Relaxed structures: Sn4Ge5C

In Sn4Ge5C, every Sn atom was replaced by Si or Pb. Each began in the structure of Sn4Ge5C, and the atoms and the lattice relaxed within its symmetry.

Pb4Ge5C (R3m), held on the lattice of Sn4Ge5C, relaxed in PBEsol (VASP):
{"group": "R3m", "cell": {"a": 4.138, "c": 51.219}, "sites": [["C", "3a", 0, 0, 0.7983], ["Ge", "3a", 0, 0, 0.0062], ["Ge", "3a", 0, 0, 0.0522], ["Ge", "3a", 0, 0, 0.4587], ["Ge", "3a", 0, 0, 0.6011], ["Ge", "3a", 0, 0, 0.8359], ["Pb", "3a", 0, 0, 0.1914], ["Pb", "3a", 0, 0, 0.2472], ["Pb", "3a", 0, 0, 0.4068], ["Pb", "3a", 0, 0, 0.6522]]}
